Relaxed structures: Fe2OSe

In Fe2OSe, one O atom in 8 was replaced by Cl, As or Br. All runs used one cell of 32 atoms, in which the atoms and the lattice relaxed.

Cl substituting for O in Fe2OSe (Cmmm), 1 in 8, spin-polarized, relaxed in PBEsol:
{"group": "Fmm2", "cell": {"a": 11.075, "b": 13.836, "c": 11.257}, "sites": [["Cl", "4a", 0, 0, 0.0539], ["Fe", "8d", 0.1114, 0, 0.8846], ["Fe", "8d", 0.1123, 0, 0.3952], ["Fe", "8d", 0.1128, 0, 0.6502], ["Fe", "8d", 0.1691, 0, 0.1609], ["Fe", "16e", 0.126, 0.2355, 0.9091], ["Fe", "16e", 0.1285, 0.2311, 0.1565], ["O", "4a", 0, 0, 0.5227], ["O", "8b", 0.25, 0.25, 0.2838], ["O", "8c", 0, 0.2312, 0.0322], ["O", "8d", 0.247, 0, 0.2996], ["Se", "8c", 0, 0.1281, 0.7688], ["Se", "8c", 0, 0.1355, 0.2958], ["Se", "16e", 0.2382, 0.1258, 0.5297]]}

As substituting for O in Fe2OSe (Cmmm), 1 in 8, spin-polarized, relaxed in PBEsol:
{"group": "Fmm2", "cell": {"a": 10.73, "b": 14.141, "c": 11.446}, "sites": [["As", "4a", 0, 0, 0.0313], ["Fe", "8d", 0.1089, 0, 0.1958], ["Fe", "8d", 0.109, 0, 0.8668], ["Fe", "8d", 0.1347, 0, 0.4177], ["Fe", "8d", 0.1348, 0, 0.6448], ["Fe", "16e", 0.1325, 0.2289, 0.65], ["Fe", "16e", 0.1325, 0.2291, 0.4123], ["O", "4a", 0, 0, 0.5314], ["O", "8b", 0.25, 0.25, 0.2812], ["O", "8c", 0, 0.246, 0.5313], ["O", "8d", 0.2499, 0, 0.7812], ["Se", "8c", 0, 0.1349, 0.7824], ["Se", "8c", 0, 0.1349, 0.2805], ["Se", "16e", 0.2397, 0.1222, 0.0312]]}

Br substituting for O in Fe2OSe (Cmmm), 1 in 8, spin-polarized, relaxed in PBEsol:
{"group": "Fmm2", "cell": {"a": 11.194, "b": 13.842, "c": 11.316}, "sites": [["Br", "4a", 0, 0, 0.0548], ["Fe", "8d", 0.1097, 0, 0.8752], ["Fe", "8d", 0.111, 0, 0.6453], ["Fe", "8d", 0.1111, 0, 0.395], ["Fe", "8d", 0.1785, 0, 0.1622], ["Fe", "16e", 0.1258, 0.234, 0.9103], ["Fe", "16e", 0.1291, 0.2312, 0.1577], ["O", "4a", 0, 0, 0.5193], ["O", "8b", 0.25, 0.25, 0.2852], ["O", "8c", 0, 0.2283, 0.033], ["O", "8d", 0.2447, 0, 0.3037], ["Se", "8c", 0, 0.128, 0.7655], ["Se", "8c", 0, 0.1382, 0.2988], ["Se", "16e", 0.2351, 0.1279, 0.5315]]}
